Relaxed structures from a DFT study of As on W's site in WSe2 (P63/mmc)

They can include metastable forms and reference structures, such as a clean host or a free molecule. Learned potentials proposed many of the starting structures, and made any amorphous part.

A periodic cell (AsSe36W17, charge +1), relaxed in r2SCAN+rVV10:
54
Lattice="9.9001 0 0 4.95 8.5737 0 0 0 13.1509" pbc="T T T"
Se 8.29 6.701 1.55
Se 1.744 0.835 1.597
Se 4.946 0.943 1.59
Se 3.303 3.811 1.611
Se 9.814 3.94 1.606
Se 11.504 6.635 1.579
Se 4.951 6.689 1.634
Se 8.195 0.89 1.663
Se 6.619 3.783 1.661
W 13.094 7.57 3.236
W 6.503 1.844 3.326
W 3.339 1.912 3.286
As 10.411 2.202 3.297
W 4.954 4.764 3.285
W 11.571 4.789 3.288
W 8.214 4.899 3.287
W 6.7 7.525 3.288
W 9.887 7.616 3.285
Se 8.177 0.942 4.891
Se 6.615 3.804 4.937
Se 4.93 6.703 4.906
Se 1.731 0.815 4.978
Se 4.904 0.935 4.994
Se 3.3 3.818 4.962
Se 9.841 3.958 4.982
Se 8.296 6.694 5.022
Se 11.539 6.676 4.976
Se 3.289 1.899 8.199
Se 6.591 1.894 8.192
Se 9.887 1.897 8.195
Se 4.94 4.757 8.199
Se 8.241 4.755 8.198
Se 11.539 4.755 8.197
Se 6.587 7.614 8.201
Se 9.891 7.615 8.204
Se 13.191 7.618 8.196
W 8.242 0.95 9.858
W 1.643 0.953 9.858
W 4.947 0.956 9.858
W 3.293 3.808 9.858
W 6.595 3.805 9.855
W 9.895 3.807 9.858
W 4.942 6.67 9.861
W 8.242 6.665 9.858
W 11.549 6.667 9.858
Se 3.287 1.9 11.519
Se 6.593 1.899 11.521
Se 9.887 1.898 11.521
Se 4.94 4.757 11.518
Se 8.237 4.755 11.516
Se 11.54 4.756 11.518
Se 6.589 7.617 11.518
Se 9.89 7.615 11.513
Se 13.186 7.619 11.524

A periodic cell (AsSe36W17, charge +1, atomic moments summing to 1.6 μB), relaxed in r2SCAN+rVV10:
54
Lattice="9.9001 0 0 4.95 8.5737 0 0 0 13.1509" pbc="T T T"
Se 1.743 0.811 1.595
Se 4.921 0.931 1.565
Se 3.287 3.809 1.614
Se 6.605 3.805 1.641
Se 9.826 3.972 1.599
Se 4.942 6.672 1.643
Se 8.291 6.697 1.567
Se 11.517 6.664 1.573
Se 8.208 0.93 1.743
W 3.349 1.895 3.285
W 6.48 1.869 3.278
As 10.469 2.239 3.292
W 4.941 4.753 3.286
W 11.56 4.81 3.288
W 8.21 4.88 3.289
W 6.676 7.526 3.284
W 13.112 7.534 3.288
W 9.892 7.622 3.285
Se 8.219 0.93 4.812
Se 6.604 3.8 4.927
Se 4.944 6.673 4.93
Se 1.754 0.811 4.979
Se 4.928 0.933 5.002
Se 3.289 3.808 4.958
Se 9.824 3.972 4.982
Se 8.291 6.699 5.005
Se 11.516 6.665 4.998
Se 3.287 1.899 8.201
Se 6.592 1.893 8.196
Se 9.884 1.896 8.198
Se 4.938 4.756 8.2
Se 8.237 4.754 8.202
Se 11.538 4.755 8.2
Se 6.584 7.613 8.203
Se 9.889 7.615 8.204
Se 13.187 7.618 8.196
W 8.242 0.949 9.859
W 1.642 0.955 9.859
W 4.948 0.955 9.858
W 3.294 3.809 9.859
W 6.595 3.805 9.857
W 9.896 3.806 9.858
W 4.941 6.669 9.86
W 8.243 6.667 9.858
W 11.549 6.668 9.86
Se 3.287 1.898 11.517
Se 6.591 1.894 11.521
Se 9.884 1.896 11.519
Se 4.939 4.755 11.517
Se 8.236 4.753 11.514
Se 11.539 4.754 11.516
Se 6.586 7.614 11.515
Se 9.889 7.614 11.513
Se 13.187 7.619 11.521

A periodic cell (AsSe36W17, charge -1), relaxed in r2SCAN+rVV10:
54
Lattice="9.9001 0 0 4.95 8.5737 0 0 0 13.1509" pbc="T T T"
Se 1.747 0.824 1.595
Se 4.945 0.939 1.58
Se 3.269 3.797 1.626
Se 9.834 3.972 1.596
Se 8.279 6.693 1.585
Se 11.533 6.676 1.591
Se 8.219 0.933 1.689
Se 6.6 3.802 1.652
Se 4.939 6.667 1.651
W 3.349 1.868 3.285
W 6.523 1.859 3.284
As 10.387 2.194 3.282
W 4.923 4.743 3.287
W 11.535 4.819 3.288
W 8.213 4.862 3.29
W 6.659 7.539 3.287
W 9.891 7.623 3.286
W 13.132 7.577 3.287
Se 8.224 0.934 4.876
Se 3.27 3.797 4.946
Se 6.599 3.799 4.921
Se 4.939 6.666 4.925
Se 1.755 0.824 4.976
Se 4.945 0.938 4.991
Se 9.836 3.972 4.984
Se 8.281 6.694 4.99
Se 11.534 6.677 4.982
Se 3.29 1.899 8.196
Se 6.592 1.895 8.191
Se 9.888 1.897 8.194
Se 4.94 4.757 8.197
Se 8.239 4.755 8.196
Se 11.539 4.756 8.195
Se 6.587 7.614 8.197
Se 9.891 7.617 8.198
Se 13.188 7.619 8.189
W 1.645 0.952 9.857
W 4.948 0.956 9.859
W 8.244 0.95 9.858
W 3.295 3.809 9.857
W 6.596 3.804 9.858
W 9.896 3.81 9.857
W 4.941 6.67 9.857
W 8.245 6.668 9.857
W 11.55 6.668 9.856
Se 3.288 1.898 11.52
Se 6.592 1.895 11.526
Se 9.888 1.898 11.52
Se 4.94 4.756 11.518
Se 8.238 4.756 11.517
Se 11.54 4.757 11.519
Se 6.588 7.615 11.519
Se 9.892 7.615 11.517
Se 13.188 7.618 11.525

A periodic cell (AsSe36W17, charge -1, atomic moments summing to 1.6 μB), relaxed in r2SCAN+rVV10:
54
Lattice="9.9001 0 0 4.95 8.5737 0 0 0 13.1509" pbc="T T T"
Se 1.745 0.837 1.571
Se 4.942 0.938 1.584
Se 8.192 0.917 1.642
Se 3.285 3.805 1.624
Se 9.844 3.959 1.574
Se 8.281 6.695 1.582
Se 11.529 6.673 1.592
Se 6.61 3.796 1.653
Se 4.94 6.681 1.653
W 3.342 1.886 3.285
W 6.514 1.857 3.286
As 10.353 2.171 3.284
W 4.934 4.75 3.286
W 11.549 4.803 3.287
W 8.227 4.864 3.286
W 6.67 7.55 3.287
W 9.896 7.625 3.286
W 13.118 7.572 3.286
Se 8.193 0.918 4.928
Se 3.285 3.804 4.948
Se 6.61 3.796 4.919
Se 4.939 6.681 4.92
Se 1.747 0.837 4.999
Se 4.941 0.938 4.987
Se 9.844 3.957 5.001
Se 8.283 6.693 4.991
Se 11.53 6.673 4.98
Se 3.29 1.899 8.197
Se 6.593 1.895 8.191
Se 9.888 1.898 8.194
Se 4.941 4.758 8.196
Se 8.24 4.756 8.197
Se 11.54 4.756 8.196
Se 6.587 7.614 8.198
Se 9.891 7.617 8.2
Se 13.19 7.62 8.19
W 1.645 0.953 9.858
W 4.949 0.956 9.859
W 8.245 0.951 9.858
W 3.297 3.81 9.858
W 6.596 3.805 9.857
W 9.896 3.81 9.858
W 4.942 6.669 9.859
W 8.245 6.668 9.858
W 11.551 6.669 9.857
Se 3.289 1.899 11.52
Se 6.594 1.896 11.526
Se 9.888 1.898 11.521
Se 4.941 4.757 11.52
Se 8.238 4.755 11.517
Se 11.541 4.757 11.518
Se 6.589 7.616 11.519
Se 9.892 7.614 11.516
Se 13.189 7.619 11.525

A periodic cell (AsSe36W17, charge -3), relaxed in r2SCAN+rVV10:
54
Lattice="9.9001 0 0 4.95 8.5737 0 0 0 13.1509" pbc="T T T"
Se 4.972 0.928 1.542
Se 1.803 0.909 1.562
Se 8.106 0.901 1.552
Se 6.595 3.825 1.635
Se 9.896 3.849 1.642
Se 4.956 6.682 1.639
Se 8.266 6.663 1.634
Se 11.54 6.685 1.586
Se 3.266 3.799 1.652
As 9.902 1.422 3.292
W 3.427 1.847 3.288
W 6.477 1.895 3.283
W 4.927 4.762 3.285
W 8.25 4.781 3.282
W 11.524 4.838 3.284
W 6.64 7.618 3.287
W 9.916 7.645 3.286
W 13.14 7.572 3.29
Se 3.267 3.8 4.92
Se 6.598 3.825 4.928
Se 9.893 3.834 4.919
Se 4.958 6.678 4.939
Se 8.266 6.659 4.936
Se 1.807 0.905 5.013
Se 4.978 0.925 5.03
Se 8.106 0.901 5.023
Se 11.538 6.679 4.989
Se 3.3 1.899 8.2
Se 6.598 1.897 8.199
Se 9.899 1.903 8.199
Se 4.946 4.759 8.191
Se 8.25 4.755 8.193
Se 11.543 4.755 8.195
Se 6.595 7.608 8.198
Se 9.898 7.618 8.201
Se 13.198 7.618 8.195
W 1.656 0.948 9.863
W 4.952 0.956 9.87
W 8.256 0.951 9.864
W 3.304 3.811 9.865
W 6.601 3.811 9.861
W 9.9 3.814 9.869
W 4.949 6.663 9.865
W 8.251 6.66 9.865
W 11.557 6.665 9.864
Se 3.295 1.898 11.534
Se 6.603 1.899 11.534
Se 9.9 1.898 11.532
Se 4.95 4.756 11.537
Se 8.242 4.753 11.537
Se 11.545 4.757 11.535
Se 6.596 7.611 11.53
Se 9.898 7.612 11.53
Se 13.198 7.616 11.532

A periodic cell (AsSe36W17, charge -2, atomic moments summing to 0.8 μB), relaxed in r2SCAN+rVV10:
54
Lattice="9.9001 0 0 4.95 8.5737 0 0 0 13.1509" pbc="T T T"
Se 1.749 0.845 1.562
Se 4.954 0.947 1.582
Se 3.276 3.8 1.628
Se 6.604 3.805 1.646
Se 9.854 3.962 1.561
Se 4.944 6.671 1.647
Se 8.279 6.694 1.59
Se 11.544 6.683 1.595
Se 8.213 0.932 1.652
W 3.351 1.865 3.284
W 6.535 1.873 3.283
As 10.373 2.185 3.285
W 4.932 4.749 3.285
W 11.531 4.821 3.285
W 8.228 4.856 3.284
W 6.661 7.554 3.285
W 9.905 7.633 3.285
W 13.148 7.584 3.288
Se 8.214 0.928 4.92
Se 3.275 3.8 4.941
Se 6.605 3.804 4.921
Se 4.945 6.67 4.926
Se 1.752 0.845 5.005
Se 4.955 0.946 4.987
Se 9.853 3.958 5.011
Se 8.28 6.692 4.98
Se 11.544 6.681 4.977
Se 3.297 1.904 8.195
Se 6.599 1.9 8.189
Se 9.895 1.903 8.192
Se 4.946 4.761 8.193
Se 8.244 4.76 8.196
Se 11.546 4.761 8.194
Se 6.593 7.618 8.196
Se 9.897 7.622 8.197
Se 13.196 7.624 8.187
W 1.65 0.955 9.858
W 4.953 0.959 9.861
W 8.249 0.954 9.859
W 3.301 3.812 9.859
W 6.599 3.807 9.859
W 9.9 3.813 9.86
W 4.945 6.672 9.86
W 8.248 6.67 9.859
W 11.555 6.671 9.857
Se 3.295 1.903 11.524
Se 6.601 1.899 11.531
Se 9.895 1.903 11.527
Se 4.947 4.76 11.526
Se 8.243 4.76 11.522
Se 11.548 4.761 11.523
Se 6.594 7.619 11.523
Se 9.899 7.618 11.522
Se 13.195 7.623 11.529

A periodic cell (AsSe36W17, atomic moments summing to 0.9 μB), relaxed in r2SCAN+rVV10:
54
Lattice="9.9001 0 0 4.95 8.5737 0 0 0 13.1509" pbc="T T T"
Se 1.742 0.824 1.6
Se 4.935 0.94 1.581
Se 3.285 3.806 1.618
Se 9.828 3.962 1.605
Se 4.941 6.679 1.648
Se 8.288 6.697 1.571
Se 11.523 6.663 1.586
Se 8.2 0.92 1.67
Se 6.61 3.796 1.652
W 6.512 1.849 3.287
W 3.343 1.895 3.286
As 10.389 2.19 3.296
W 4.936 4.751 3.286
W 11.557 4.802 3.288
W 8.217 4.877 3.289
W 6.676 7.536 3.286
W 9.891 7.621 3.285
W 13.11 7.573 3.276
Se 8.208 0.93 4.881
Se 6.609 3.796 4.921
Se 4.937 6.683 4.918
Se 1.748 0.818 4.977
Se 4.934 0.938 4.989
Se 3.287 3.806 4.956
Se 9.832 3.966 4.98
Se 8.29 6.698 5.002
Se 11.53 6.671 4.982
Se 3.289 1.899 8.199
Se 6.592 1.895 8.193
Se 9.887 1.897 8.196
Se 4.941 4.757 8.199
Se 8.24 4.755 8.199
Se 11.539 4.755 8.198
Se 6.587 7.614 8.2
Se 9.891 7.616 8.201
Se 13.189 7.618 8.194
W 1.645 0.953 9.858
W 4.948 0.956 9.859
W 8.244 0.951 9.858
W 3.296 3.81 9.858
W 6.596 3.805 9.857
W 9.896 3.809 9.858
W 4.942 6.67 9.859
W 8.245 6.668 9.858
W 11.55 6.668 9.857
Se 3.288 1.899 11.519
Se 6.592 1.896 11.523
Se 9.887 1.898 11.52
Se 4.941 4.757 11.517
Se 8.238 4.756 11.516
Se 11.539 4.756 11.517
Se 6.588 7.616 11.518
Se 9.891 7.615 11.515
Se 13.187 7.618 11.524

A periodic cell (AsSe36W17, charge +1), relaxed in r2SCAN+rVV10:
54
Lattice="9.9001 0 0 4.95 8.5737 0 0 0 13.1509" pbc="T T T"
Se 8.059 0.832 1.52
Se 4.854 0.92 1.572
Se 3.238 3.786 1.645
Se 6.568 3.796 1.639
Se 11.433 6.579 1.572
Se 4.925 6.665 1.625
Se 8.238 6.676 1.566
Se 1.642 0.835 1.698
Se 9.752 3.853 1.706
W 6.452 1.847 3.246
W 13.053 7.549 3.184
W 3.314 1.895 3.334
W 4.908 4.75 3.288
W 11.532 4.779 3.337
W 8.154 4.886 3.32
W 6.662 7.496 3.319
W 9.841 7.601 3.286
As 10.422 2.207 3.501
Se 8.24 0.98 4.7
Se 6.562 3.767 4.927
Se 4.872 6.694 4.902
Se 4.926 0.922 4.99
Se 3.275 3.812 5.001
Se 11.518 6.697 4.971
Se 1.756 0.782 5.078
Se 9.794 3.999 5.077
Se 8.264 6.686 5.053
Se 3.301 1.895 8.21
Se 6.604 1.889 8.204
Se 9.895 1.891 8.206
Se 4.95 4.754 8.207
Se 8.249 4.753 8.212
Se 11.551 4.753 8.208
Se 6.596 7.608 8.212
Se 9.901 7.611 8.213
Se 13.2 7.616 8.206
W 1.652 0.948 9.866
W 4.956 0.95 9.868
W 8.252 0.946 9.873
W 3.304 3.805 9.867
W 6.604 3.803 9.864
W 9.905 3.802 9.867
W 4.951 6.663 9.869
W 8.252 6.663 9.869
W 11.559 6.662 9.868
Se 3.295 1.895 11.528
Se 6.599 1.897 11.53
Se 9.9 1.894 11.533
Se 4.949 4.753 11.528
Se 8.249 4.75 11.527
Se 11.55 4.75 11.528
Se 6.598 7.614 11.529
Se 9.901 7.61 11.524
Se 13.197 7.61 11.533

A periodic cell (AsSe36W17, atomic moments summing to 0.9 μB), relaxed in r2SCAN+rVV10:
54
Lattice="9.9001 0 0 4.95 8.5737 0 0 0 13.1509" pbc="T T T"
Se 1.829 0.804 1.479
Se 9.883 4.005 1.483
Se 8.341 6.698 1.519
Se 5.026 0.94 1.563
Se 3.349 3.812 1.556
Se 6.65 3.774 1.632
Se 4.964 6.685 1.63
Se 11.598 6.703 1.569
Se 8.353 0.982 1.851
As 10.498 2.226 3.082
W 3.396 1.891 3.218
W 11.605 4.806 3.219
W 8.26 4.878 3.23
W 6.724 7.528 3.228
W 6.554 1.853 3.324
W 4.984 4.75 3.256
W 9.935 7.618 3.26
W 13.16 7.565 3.324
Se 1.72 0.838 4.857
Se 3.316 3.794 4.902
Se 6.653 3.815 4.908
Se 9.858 3.885 4.86
Se 5.003 6.666 4.908
Se 4.937 0.932 4.974
Se 8.146 0.863 5.038
Se 11.547 6.627 4.969
Se 8.321 6.686 4.96
Se 3.294 1.9 8.177
Se 6.595 1.901 8.172
Se 9.896 1.899 8.172
Se 4.947 4.758 8.176
Se 8.247 4.756 8.178
Se 11.544 4.754 8.176
Se 6.595 7.616 8.179
Se 9.896 7.617 8.18
Se 13.196 7.614 8.173
W 1.649 0.953 9.84
W 4.952 0.955 9.838
W 8.249 0.95 9.833
W 3.301 3.81 9.838
W 6.599 3.806 9.839
W 9.9 3.807 9.84
W 4.947 6.667 9.84
W 8.25 6.667 9.84
W 11.554 6.667 9.838
Se 3.297 1.901 11.499
Se 6.601 1.896 11.503
Se 9.891 1.897 11.502
Se 4.947 4.758 11.502
Se 8.243 4.756 11.497
Se 11.548 4.758 11.498
Se 6.594 7.615 11.499
Se 9.899 7.617 11.497
Se 13.195 7.621 11.503

A periodic cell (AsSe36W17, charge -1), relaxed in r2SCAN+rVV10:
54
Lattice="9.9001 0 0 4.95 8.5737 0 0 0 13.1509" pbc="T T T"
Se 1.699 0.888 1.511
Se 4.901 1.015 1.548
Se 9.775 4.056 1.513
Se 8.222 6.764 1.535
Se 3.214 3.872 1.574
Se 6.535 3.862 1.616
Se 4.865 6.744 1.614
Se 11.484 6.761 1.561
Se 8.215 1.042 1.764
W 3.285 1.939 3.231
As 10.354 2.278 3.167
W 4.863 4.817 3.247
W 8.152 4.934 3.236
W 11.471 4.887 3.234
W 6.601 7.608 3.233
W 9.83 7.695 3.249
W 6.462 1.933 3.283
W 13.071 7.653 3.284
Se 1.652 0.899 4.898
Se 3.201 3.863 4.901
Se 6.536 3.882 4.89
Se 9.76 3.998 4.904
Se 4.886 6.733 4.892
Se 11.459 6.728 4.949
Se 8.214 6.759 4.944
Se 4.861 1.01 4.959
Se 8.099 0.97 4.954
Se 6.593 1.905 8.148
Se 9.892 1.905 8.149
Se 13.192 7.624 8.147
Se 3.292 1.906 8.153
Se 4.943 4.764 8.154
Se 8.241 4.763 8.154
Se 11.541 4.762 8.152
Se 6.591 7.62 8.155
Se 9.893 7.624 8.155
W 1.646 0.957 9.817
W 4.949 0.962 9.818
W 8.245 0.957 9.814
W 3.296 3.815 9.816
W 6.596 3.81 9.819
W 9.896 3.814 9.817
W 4.943 6.675 9.818
W 8.246 6.673 9.818
W 11.551 6.673 9.815
Se 3.292 1.906 11.479
Se 6.597 1.902 11.487
Se 9.89 1.905 11.481
Se 4.943 4.763 11.481
Se 8.24 4.763 11.477
Se 11.543 4.764 11.479
Se 6.59 7.621 11.48
Se 9.896 7.622 11.478
Se 13.191 7.626 11.484

A periodic cell (AsSe36W17, charge -3), relaxed in r2SCAN+rVV10:
54
Lattice="9.9001 0 0 4.95 8.5737 0 0 0 13.1509" pbc="T T T"
Se 1.727 0.907 1.605
Se 4.966 0.943 1.553
Se 8.16 0.9 1.578
Se 3.276 3.8 1.637
Se 6.611 3.821 1.634
Se 9.905 3.918 1.604
Se 4.962 6.667 1.641
Se 8.273 6.689 1.61
Se 11.547 6.701 1.567
W 3.397 1.865 3.281
W 6.5 1.895 3.278
As 9.883 1.921 3.298
W 4.934 4.747 3.282
W 8.248 4.827 3.28
W 11.558 4.864 3.282
W 13.148 7.541 3.285
W 6.647 7.581 3.283
W 9.919 7.64 3.282
Se 3.276 3.799 4.927
Se 6.613 3.819 4.923
Se 4.962 6.664 4.929
Se 1.736 0.904 4.961
Se 4.971 0.941 5.007
Se 8.16 0.898 4.987
Se 9.903 3.914 4.966
Se 8.274 6.687 4.954
Se 11.546 6.696 4.999
Se 3.299 1.903 8.194
Se 6.602 1.9 8.192
Se 9.899 1.907 8.194
Se 4.949 4.764 8.189
Se 8.248 4.761 8.196
Se 11.547 4.761 8.194
Se 6.593 7.616 8.194
Se 9.899 7.623 8.197
Se 13.2 7.625 8.189
W 1.656 0.954 9.858
W 4.957 0.962 9.864
W 8.256 0.957 9.861
W 3.307 3.814 9.861
W 6.6 3.81 9.859
W 9.904 3.818 9.864
W 4.951 6.67 9.864
W 8.251 6.673 9.861
W 11.56 6.672 9.859
Se 3.297 1.902 11.53
Se 6.604 1.901 11.534
Se 9.901 1.903 11.528
Se 4.952 4.76 11.534
Se 8.242 4.761 11.527
Se 11.551 4.763 11.527
Se 6.597 7.621 11.528
Se 9.902 7.619 11.525
Se 13.198 7.624 11.53

A periodic cell (AsSe76W37, charge +1), relaxed in r2SCAN+rVV10:
114
Lattice="-11.5501 -8.5737 0 -13.2001 5.7158 0 -6.6001 0 -13.1509" pbc="T T T"
Se -16.372 -7.743 -11.55
Se -9.989 -1.965 -11.569
Se -19.82 -1.798 -11.552
Se -11.601 0.919 -11.56
Se -16.413 3.756 -11.569
Se -24.71 -4.764 -11.531
Se -21.406 -4.801 -11.465
Se -14.85 -4.766 -11.542
Se -18.217 -4.593 -11.54
Se -26.356 -1.917 -11.526
Se -23.081 -1.91 -11.528
Se -16.502 -1.873 -11.536
Se -13.221 -1.927 -11.528
Se -24.762 0.93 -11.525
Se -14.846 0.941 -11.537
Se -8.352 0.869 -11.498
Se -21.467 0.982 -11.53
Se -18.154 0.98 -11.539
Se -19.805 3.859 -11.503
W -14.785 -6.662 -9.86
As -17.644 -6.374 -9.856
W -26.368 -3.837 -9.864
W -23.08 -3.809 -9.852
W -16.464 -3.76 -9.86
W -13.212 -3.831 -9.86
W -19.799 -3.639 -9.853
W -24.722 -0.967 -9.855
W -11.578 -0.967 -9.863
W -8.403 -1.005 -9.902
W -21.46 -0.912 -9.856
W -18.157 -0.909 -9.862
W -14.857 -0.95 -9.865
W -23.126 1.902 -9.858
W -19.807 1.923 -9.87
W -16.487 1.898 -9.87
W -13.208 1.898 -9.866
W -18.002 4.686 -9.871
W -10.022 1.806 -9.826
Se -19.816 3.872 -8.261
Se -16.383 -7.759 -8.178
Se -21.411 -4.789 -8.22
Se -14.85 -4.766 -8.178
Se -11.562 -4.78 -8.189
Se -18.198 -4.585 -8.169
Se -26.361 -1.922 -8.192
Se -23.082 -1.906 -8.181
Se -16.498 -1.868 -8.19
Se -13.222 -1.924 -8.197
Se -9.961 -1.931 -8.166
Se -19.813 -1.793 -8.161
Se -14.853 0.942 -8.198
Se -11.641 0.911 -8.158
Se -8.368 0.91 -8.236
Se -21.458 0.992 -8.191
Se -18.155 0.989 -8.197
Se -16.419 3.752 -8.169
Se -13.171 3.804 -8.191
Se -18.149 -6.669 -4.958
Se -19.799 -3.808 -4.952
Se -16.497 -3.811 -4.951
Se -8.251 -0.953 -4.957
Se -4.948 -0.954 -4.953
Se -19.801 1.906 -4.953
Se -9.902 1.904 -4.957
Se -14.847 -6.668 -4.95
Se -11.55 -6.668 -4.944
Se -23.099 -3.809 -4.949
Se -13.198 -3.811 -4.947
Se -9.902 -3.812 -4.948
Se -21.452 -0.952 -4.948
Se -18.149 -0.952 -4.95
Se -14.849 -0.952 -4.949
Se -11.551 -0.952 -4.948
Se -16.499 1.905 -4.95
Se -13.201 1.908 -4.948
Se -14.849 4.765 -4.947
W -13.201 -7.621 -3.281
W -21.449 -4.765 -3.29
W -18.148 -4.763 -3.29
W -14.849 -4.764 -3.285
W -11.55 -4.763 -3.281
W -8.25 -4.762 -3.286
W -23.099 -1.905 -3.282
W -19.8 -1.904 -3.287
W -16.499 -1.906 -3.286
W -13.2 -1.905 -3.285
W -9.899 -1.904 -3.288
W -6.601 -1.904 -3.29
W -18.15 0.954 -3.288
W -14.85 0.953 -3.285
W -11.55 0.955 -3.287
W -8.251 0.952 -3.294
W -4.949 0.953 -3.29
W -16.499 3.811 -3.286
W -13.2 3.812 -3.284
Se -14.852 -6.669 -1.62
Se -11.55 -6.669 -1.615
Se -23.096 -3.812 -1.622
Se -19.798 -3.811 -1.627
Se -16.499 -3.812 -1.623
Se -13.201 -3.809 -1.619
Se -9.898 -3.808 -1.622
Se -6.599 -3.808 -1.625
Se -21.448 -0.951 -1.622
Se -18.149 -0.952 -1.624
Se -14.851 -0.952 -1.623
Se -11.548 -0.951 -1.624
Se -8.249 -0.951 -1.627
Se -4.951 -0.952 -1.627
Se -16.501 1.905 -1.624
Se -13.2 1.907 -1.622
Se -9.897 1.904 -1.627
Se -6.601 1.905 -1.629
Se -14.852 4.763 -1.617

A periodic cell (AsSe76W37, charge -1), relaxed in r2SCAN+rVV10:
114
Lattice="-11.5501 -8.5737 0 -13.2001 5.7158 0 -6.6001 0 -13.1509" pbc="T T T"
Se -16.373 -7.753 -11.544
Se -24.723 -4.776 -11.525
Se -21.432 -4.779 -11.501
Se -14.867 -4.774 -11.524
Se -18.205 -4.586 -11.545
Se -26.354 -1.926 -11.535
Se -23.085 -1.904 -11.526
Se -16.5 -1.861 -11.537
Se -13.22 -1.927 -11.527
Se -9.953 -1.933 -11.539
Se -19.819 -1.812 -11.542
Se -24.769 0.937 -11.528
Se -14.844 0.937 -11.535
Se -11.597 0.924 -11.54
Se -8.298 0.926 -11.462
Se -21.469 0.987 -11.528
Se -18.153 0.98 -11.525
Se -19.81 3.837 -11.501
Se -16.432 3.757 -11.543
W -14.773 -6.697 -9.86
As -17.632 -6.369 -9.862
W -26.368 -3.829 -9.86
W -23.083 -3.815 -9.861
W -13.216 -3.828 -9.86
W -19.839 -3.678 -9.86
W -16.489 -3.733 -9.86
W -24.734 -0.966 -9.86
W -11.583 -0.972 -9.861
W -8.333 -0.985 -9.861
W -21.46 -0.905 -9.861
W -18.154 -0.915 -9.86
W -14.854 -0.95 -9.86
W -23.137 1.899 -9.861
W -19.812 1.926 -9.861
W -16.473 1.886 -9.86
W -13.216 1.885 -9.86
W -9.97 1.851 -9.861
W -18.059 4.667 -9.86
Se -8.295 0.928 -8.264
Se -16.373 -7.753 -8.176
Se -21.433 -4.78 -8.22
Se -14.867 -4.774 -8.195
Se -11.569 -4.779 -8.193
Se -18.205 -4.585 -8.174
Se -26.354 -1.926 -8.186
Se -23.085 -1.904 -8.195
Se -16.5 -1.861 -8.183
Se -13.22 -1.927 -8.194
Se -9.952 -1.933 -8.182
Se -19.82 -1.811 -8.179
Se -14.845 0.937 -8.185
Se -11.597 0.924 -8.182
Se -21.469 0.987 -8.193
Se -18.153 0.98 -8.196
Se -19.811 3.837 -8.22
Se -16.431 3.757 -8.178
Se -13.173 3.798 -8.196
Se -18.149 -6.669 -4.958
Se -19.801 -3.809 -4.954
Se -16.498 -3.811 -4.952
Se -18.15 -0.952 -4.951
Se -11.551 -0.952 -4.952
Se -8.251 -0.952 -4.959
Se -4.948 -0.953 -4.952
Se -19.801 1.905 -4.952
Se -9.9 1.905 -4.959
Se -14.847 -6.669 -4.949
Se -11.55 -6.669 -4.944
Se -23.101 -3.81 -4.949
Se -13.199 -3.812 -4.948
Se -9.902 -3.812 -4.949
Se -21.452 -0.952 -4.949
Se -14.849 -0.952 -4.95
Se -16.5 1.906 -4.949
Se -13.201 1.908 -4.95
Se -14.85 4.765 -4.947
W -13.2 -7.621 -3.28
W -21.449 -4.764 -3.289
W -18.15 -4.763 -3.291
W -14.85 -4.765 -3.284
W -11.55 -4.763 -3.281
W -8.25 -4.762 -3.286
W -23.1 -1.905 -3.282
W -19.8 -1.904 -3.287
W -16.5 -1.906 -3.287
W -13.2 -1.905 -3.286
W -9.899 -1.904 -3.289
W -6.601 -1.904 -3.29
W -18.15 0.953 -3.287
W -14.85 0.954 -3.286
W -11.549 0.954 -3.289
W -8.25 0.953 -3.295
W -4.949 0.953 -3.288
W -16.499 3.812 -3.284
W -13.201 3.812 -3.284
Se -14.851 -6.67 -1.616
Se -11.55 -6.669 -1.614
Se -23.098 -3.813 -1.62
Se -19.799 -3.812 -1.626
Se -16.501 -3.812 -1.623
Se -13.201 -3.809 -1.619
Se -9.899 -3.808 -1.621
Se -6.6 -3.809 -1.623
Se -21.449 -0.952 -1.621
Se -18.15 -0.953 -1.623
Se -14.851 -0.952 -1.622
Se -11.549 -0.951 -1.624
Se -8.249 -0.95 -1.627
Se -4.952 -0.952 -1.624
Se -16.501 1.905 -1.622
Se -13.199 1.906 -1.622
Se -9.898 1.904 -1.627
Se -6.602 1.905 -1.628
Se -14.851 4.764 -1.614
